Crystal record: Cs3AlF6 (I4/mmm)

Cs3AlF6 was derived from Cs3TlF6 (I4/mmm) by replacing Tl by Al.

r2SCAN: meta-GGA DFT (VASP), gave the structure
HSE06: hybrid DFT (VASP), at the r2SCAN geometry
PBEsol: plane-wave DFT (VASP), relaxed for itself

Computing times, on virtual CPUs of a shared Intel Xeon server
Method | k-points | One run
r2SCAN (VASP) | 5×5×5 | not given
PBEsol (VASP) | 5×5×5 | not given
SCAN (GPAW) | 5×5×5 | 5.9 min on 2 CPUs
HSE06 (VASP) | 3×3×3 | not given
HSE06+BSE (VASP) | 4×4×4 | not given
One run is the wall time to compute the 10-atom cell from scratch, at fixed geometry with those k-points, plus any analysis of its bands, orbitals and charges, which differs between methods. The time of a method with +BSE in its name includes its semilocal bands and screening, but not the run whose gap it borrows.

A machine-learned potential finds that this structure, once disturbed, distorts and gains at least 53 meV per atom. Optical values are for the mean permittivity over polarisations, from direct transitions, broadened by 0.1 eV or more, and lack excitons, local fields and phonons. They have a k-mesh of their own (8×8×8), which can leave them a few per cent off. For HSE06 they come from the transitions of r2SCAN, all moved by the difference between the direct gaps, which can jump by a few tenths of an eV where that gap changes its k-point or its bands. The onset of absorption is not the band gap. In tests on known crystals, it was typically 23% too low in PBEsol and 8% too low in r2SCAN, but 9% too high with the hybrid HSE06. In tests on transparent crystals, the index at 589 nm was typically 11% too high in PBEsol and 6% too high in r2SCAN, and 3 or 4% off with the hybrid HSE06.

The crystal is tetragonal (I4/mmm). Its primitive cell in fractional coordinates:
a, b, c = 6.725, 6.725, 6.725 Å; α, β, γ = 123.92°, 123.92°, 83.33°
F 0.3112 0.3112 0
F 0.6888 0.6888 0
F 0.5 0.2166 0.7166
F 0.5 0.7834 0.2834
F 0.2166 0.5 0.7166
F 0.7834 0.5 0.2834
Cs 0 0 0
Cs 0.75 0.25 0.5
Cs 0.25 0.75 0.5
Al 0.5 0.5 0

Al has 6 F at 1.79 to 1.90 Å.

At 0 K, the machine-learned potential SevenNet-l3i5+D3(BJ) finds it unstable, with imaginary vibration at the zone centre (down to 107i cm⁻¹).

Property | r2SCAN | HSE06 | PBEsol
Band gap (eV) | 6.64 | 7.82 | 5.76
Formation energy (eV/atom) | −3.376 | n/a | −3.121
Volume per atom (Å³) | 20.08 | n/a | 19.94
Onset of strong absorption (10 per μm), in eV | 7.99 | 9.14 | 7.29
Reflectance at 589 nm (%) | 4.2 | 3.8 | 5.0
Refractive index at 589 nm | 1.52 | 1.48 | 1.58

In r2SCAN the gap is nearly direct; the valence edge is mainly F p; the conduction edge is mainly Cs s and F s. LDA in the program GPAW disagrees on the volume per atom, giving 18.31 Å³. Excitons were added by the Bethe-Salpeter equation (HSE06+BSE, in VASP), on PBEsol bands moved rigidly to the gap of HSE06. In tests, such excitons' binding energies lay up to 35% above those of published calculations. The ions are held still. In a polar crystal their screening weakens the real binding, at times severalfold if it is well under 1 eV. The equation's k-mesh and limited bands can put its refractive index 5% off, or 10% near the absorption edge. HSE06's gap is often 1 to 3 eV too narrow in a wide-gap crystal, and about 1 eV in a thin film, which puts the excitons too low by as much, and an index up to 15% too high. In HSE06+BSE, the lowest direct exciton's binding energy is 1.10 eV and the mean refractive index at 589 nm is 1.55. The binding energy counts from the smallest direct gap, and that exciton is dark or weak.

A sample of this composition has been made, with a cell that fits Fddd (Morrison et al., 2023).